Relaxed structures: Pt7Cu5

In Pt7Cu5, one Pt atom in 21 (site 3 of 5) was replaced by Ni, Ga or Au. All runs used one cell of 36 atoms, in which the atoms and the lattice relaxed.

Pt7Cu5 (C2), relaxed in r2SCAN:
{"group": "C2", "cell": {"a": 8.92, "b": 8.126, "c": 4.664, "beta": 100.1}, "sites": [["Cu", "2a", 0, 0.6708, 0], ["Cu", "2b", 0, 0.5093, 0.5], ["Cu", "2b", 0, 0.8364, 0.5], ["Cu", "4c", 0.2474, 0.5045, 0.2516], ["Pt", "2a", 0, 0.3509, 0], ["Pt", "2a", 0, 0.9994, 0], ["Pt", "2b", 0, 0.1702, 0.5], ["Pt", "4c", 0.2407, 0.67, 0.7486], ["Pt", "4c", 0.2462, 0.8373, 0.2532]]}

Pt7Cu5 (C2), relaxed in PBEsol:
{"group": "C2", "cell": {"a": 8.874, "b": 8.077, "c": 4.64, "beta": 100.03}, "sites": [["Cu", "2a", 0, 0.6708, 0], ["Cu", "2b", 0, 0.5095, 0.5], ["Cu", "2b", 0, 0.8363, 0.5], ["Cu", "4c", 0.2474, 0.5045, 0.2515], ["Pt", "2a", 0, 0.3497, 0], ["Pt", "2a", 0, 0.9996, 0], ["Pt", "2b", 0, 0.17, 0.5], ["Pt", "4c", 0.2413, 0.6703, 0.7492], ["Pt", "4c", 0.2465, 0.8374, 0.2536]]}

Ni substituting for Pt (site 3 of 5) in Pt7Cu5 (C2), 1 in 21, relaxed in r2SCAN:
36
Lattice="5.2619 4.0586 -4.5772 5.2619 -4.0586 -4.5772 -8.078 0 -4.5565" pbc="T T T"
Cu 2.047 -1.325 -11.412
Pt -0.347 -1.317 -10.286
Cu 4.072 0.036 -10.286
Pt -0.474 1.388 -10.28
Pt 6.078 -1.231 -9.187
Cu 1.637 -2.674 -9.14
Pt 1.605 0.024 -9.08
Pt -0.718 -2.685 -7.982
Pt 3.615 -1.32 -7.996
Cu -0.805 0.041 -7.972
Cu 8.066 0.034 -8.007
Pt 3.699 1.373 -7.977
Pt -0.794 2.722 -7.953
Cu 1.223 -3.994 -6.855
Pt 5.675 -2.684 -6.873
Cu 1.223 -1.309 -6.855
Cu 5.67 0.072 -6.871
Ni 1.223 1.419 -6.855
Pt -3.229 -2.684 -6.838
Cu -3.224 0.072 -6.84
Pt 3.24 2.722 -5.758
Pt 3.164 -2.685 -5.729
Pt -1.17 -1.32 -5.715
Cu -5.621 0.034 -5.704
Cu 3.251 0.041 -5.739
Pt -1.253 1.373 -5.734
Cu 0.809 -2.674 -4.571
Pt 5.262 -1.211 -4.577
Pt 0.841 0.024 -4.631
Cu 5.262 1.387 -4.577
Pt 5.262 4.036 -4.577
Pt -3.632 -1.231 -4.524
Pt 2.793 -1.317 -3.425
Cu -1.626 0.036 -3.425
Pt 2.92 1.388 -3.431
Cu 0.398 -1.325 -2.299

Ni substituting for Pt (site 3 of 5) in Pt7Cu5 (C2), 1 in 21, relaxed in PBEsol:
36
Lattice="5.2325 4.034 -4.552 5.2325 -4.034 -4.552 -8.0392 0 -4.5386" pbc="T T T"
Cu 2.031 -1.318 -11.355
Pt -0.354 -1.307 -10.238
Cu 4.046 0.036 -10.234
Pt -0.473 1.382 -10.228
Cu 1.625 -2.657 -9.095
Pt 6.043 -1.231 -9.137
Pt 1.594 0.023 -9.04
Pt 3.595 -1.311 -7.954
Cu 8.021 0.035 -7.963
Pt -0.723 -2.666 -7.946
Cu -0.804 0.042 -7.933
Pt 3.671 1.366 -7.939
Pt -0.794 2.706 -7.915
Cu 1.213 -3.968 -6.821
Pt -3.217 -2.669 -6.807
Pt 5.643 -2.669 -6.836
Cu 1.213 -1.299 -6.821
Cu -3.211 0.073 -6.807
Cu 5.637 0.073 -6.835
Ni 1.213 1.405 -6.821
Pt 3.148 -2.666 -5.697
Pt -1.169 -1.311 -5.689
Cu -5.595 0.035 -5.679
Cu 3.23 0.042 -5.709
Pt -1.245 1.366 -5.704
Pt 3.22 2.706 -5.728
Pt 5.233 -1.213 -4.552
Pt 0.831 0.023 -4.602
Cu 5.233 1.378 -4.552
Pt 5.233 4.014 -4.552
Cu 0.801 -2.657 -4.548
Pt -3.617 -1.231 -4.506
Pt 2.779 -1.307 -3.404
Cu -1.62 0.036 -3.409
Pt 2.899 1.382 -3.415
Cu 0.395 -1.318 -2.288

Ga substituting for Pt (site 3 of 5) in Pt7Cu5 (C2), 1 in 21, relaxed in r2SCAN:
36
Lattice="5.2811 4.0711 -4.5882 5.2811 -4.0711 -4.5882 -8.0946 0 -4.5526" pbc="T T T"
Cu 2.056 -1.32 -11.435
Pt -0.336 -1.323 -10.293
Cu 4.086 0.029 -10.304
Pt -0.455 1.401 -10.291
Pt 6.092 -1.209 -9.18
Cu 1.632 -2.668 -9.144
Pt 1.617 0.032 -9.069
Pt -0.723 -2.7 -7.988
Pt 3.634 -1.328 -7.994
Cu -0.831 0.03 -7.994
Cu 8.105 0.036 -8.025
Pt 3.77 1.371 -8.012
Pt -0.777 2.718 -7.949
Cu 1.234 -3.974 -6.865
Pt 5.701 -2.699 -6.886
Cu 1.234 -1.362 -6.865
Cu -3.24 0.073 -6.861
Cu 5.707 0.073 -6.868
Ga 1.234 1.428 -6.865
Pt -3.234 -2.699 -6.843
Pt 3.244 2.718 -5.78
Pt 3.191 -2.7 -5.741
Pt -1.167 -1.328 -5.735
Cu -5.637 0.036 -5.704
Cu 3.299 0.03 -5.735
Pt -1.303 1.371 -5.717
Pt 0.851 0.032 -4.66
Cu 0.836 -2.668 -4.585
Pt 5.281 -1.226 -4.588
Cu 5.281 1.397 -4.588
Pt 5.281 4.043 -4.588
Pt -3.624 -1.209 -4.549
Pt 2.804 -1.323 -3.436
Cu -1.619 0.029 -3.425
Pt 2.923 1.401 -3.438
Cu 0.411 -1.32 -2.294

Ga substituting for Pt (site 3 of 5) in Pt7Cu5 (C2), 1 in 21, relaxed in PBEsol:
36
Lattice="5.2499 4.0448 -4.5642 5.2499 -4.0448 -4.5642 -8.0568 0 -4.5404" pbc="T T T"
Cu 2.036 -1.314 -11.385
Pt -0.348 -1.312 -10.254
Cu 4.059 0.03 -10.258
Pt -0.457 1.393 -10.244
Cu 1.617 -2.651 -9.105
Pt 6.054 -1.209 -9.134
Pt 1.605 0.027 -9.043
Pt -0.729 -2.678 -7.96
Pt 3.611 -1.317 -7.955
Cu -0.831 0.031 -7.961
Cu 8.056 0.038 -7.983
Pt 3.736 1.367 -7.979
Pt -0.783 2.705 -7.918
Pt 5.664 -2.681 -6.85
Cu 1.221 -3.95 -6.834
Pt -3.221 -2.681 -6.819
Cu 1.221 -1.35 -6.834
Cu -3.226 0.075 -6.833
Cu 5.669 0.075 -6.835
Ga 1.221 1.404 -6.834
Pt 3.226 2.705 -5.751
Pt 3.172 -2.678 -5.709
Pt -1.168 -1.317 -5.714
Cu -5.613 0.038 -5.685
Cu 3.274 0.031 -5.707
Pt -1.293 1.367 -5.69
Cu 0.826 -2.651 -4.564
Pt 5.25 -1.226 -4.564
Pt 0.838 0.027 -4.626
Cu 5.25 1.386 -4.564
Pt 5.25 4.019 -4.564
Pt -3.611 -1.209 -4.535
Pt 2.791 -1.312 -3.415
Cu -1.616 0.03 -3.411
Pt 2.9 1.393 -3.425
Cu 0.407 -1.314 -2.284

Au substituting for Pt (site 3 of 5) in Pt7Cu5 (C2), 1 in 21, relaxed in r2SCAN:
36
Lattice="5.281 4.0685 -4.6008 5.281 -4.0685 -4.6008 -8.1206 0 -4.5952" pbc="T T T"
Cu 2.025 -1.334 -11.515
Pt -0.367 -1.325 -10.361
Cu 4.102 0.033 -10.361
Pt -0.472 1.386 -10.345
Cu 1.619 -2.676 -9.191
Pt 6.102 -1.2 -9.184
Pt 1.653 -0.023 -9.231
Cu -0.843 0.035 -8.051
Pt 3.766 1.387 -8.052
Pt -0.732 -2.682 -8.037
Pt 3.624 -1.318 -8.028
Cu 8.106 0.042 -8.042
Pt -0.862 2.747 -8.035
Cu 1.221 -3.996 -6.898
Pt -3.247 -2.676 -6.899
Pt 5.688 -2.676 -6.897
Cu 1.221 -1.364 -6.898
Cu -3.256 0.081 -6.904
Cu 5.698 0.081 -6.893
Au 1.221 1.347 -6.898
Pt 3.173 -2.682 -5.76
Pt -1.183 -1.318 -5.769
Cu -5.665 0.042 -5.755
Pt 3.303 2.747 -5.761
Cu 3.284 0.035 -5.746
Pt -1.325 1.387 -5.745
Pt 5.281 -4.061 -4.601
Cu 0.823 -2.676 -4.606
Pt -3.661 -1.2 -4.612
Pt 5.281 -1.211 -4.601
Pt 0.789 -0.023 -4.566
Cu 5.281 1.391 -4.601
Pt 2.913 1.386 -3.452
Pt 2.809 -1.325 -3.435
Cu -1.661 0.033 -3.436
Cu 0.417 -1.334 -2.281

Au substituting for Pt (site 3 of 5) in Pt7Cu5 (C2), 1 in 21, relaxed in PBEsol:
36
Lattice="5.2507 4.0435 -4.5748 5.2507 -4.0435 -4.5748 -8.079 0 -4.575" pbc="T T T"
Cu 2.009 -1.326 -11.454
Pt -0.373 -1.315 -10.31
Cu 4.075 0.034 -10.305
Pt -0.469 1.379 -10.29
Pt 1.638 -0.02 -9.18
Cu 1.606 -2.66 -9.144
Pt 6.064 -1.203 -9.136
Pt -0.736 -2.664 -8
Pt 3.603 -1.308 -7.983
Cu -0.841 0.036 -8.009
Cu 8.059 0.042 -7.997
Pt 3.736 1.382 -8.012
Pt -0.857 2.731 -7.993
Cu 1.211 -3.97 -6.862
Pt -3.231 -2.663 -6.865
Pt 5.654 -2.663 -6.86
Cu 1.211 -1.354 -6.862
Cu -3.241 0.081 -6.868
Cu 5.663 0.081 -6.856
Au 1.211 1.34 -6.862
Pt 3.159 -2.664 -5.725
Pt -1.181 -1.308 -5.742
Cu -5.636 0.042 -5.728
Cu 3.263 0.036 -5.716
Pt -1.314 1.382 -5.712
Pt 3.279 2.731 -5.732
Pt 5.251 -4.036 -4.575
Cu 0.816 -2.66 -4.58
Pt -3.642 -1.203 -4.589
Pt 5.251 -1.213 -4.575
Cu 5.251 1.382 -4.575
Pt 0.784 -0.02 -4.545
Pt 2.795 -1.315 -3.415
Cu -1.653 0.034 -3.419
Pt 2.892 1.379 -3.435
Cu 0.413 -1.326 -2.271
